Relaxed structures: WS2

Biaxial strain was applied to a sheet of WS2 in its plane. Positive strain is tensile. Only the atoms relaxed in the strained cells.

A sheet of WS2, -2% biaxial strain in its plane, relaxed in PBE (VASP):
3
Lattice="3.1232 0 0 -1.5616 2.7047 0 0 0 16.1498" pbc="T T F"
S 0 1.803 6.48
W 1.562 0.902 8.075
S 0 1.803 9.67

A sheet of WS2, -1% biaxial strain in its plane, relaxed in PBE (VASP):
3
Lattice="3.155 0 0 -1.5775 2.7323 0 0 0 16.1498" pbc="T T F"
S 0 1.822 6.492
W 1.578 0.911 8.075
S 0 1.822 9.658
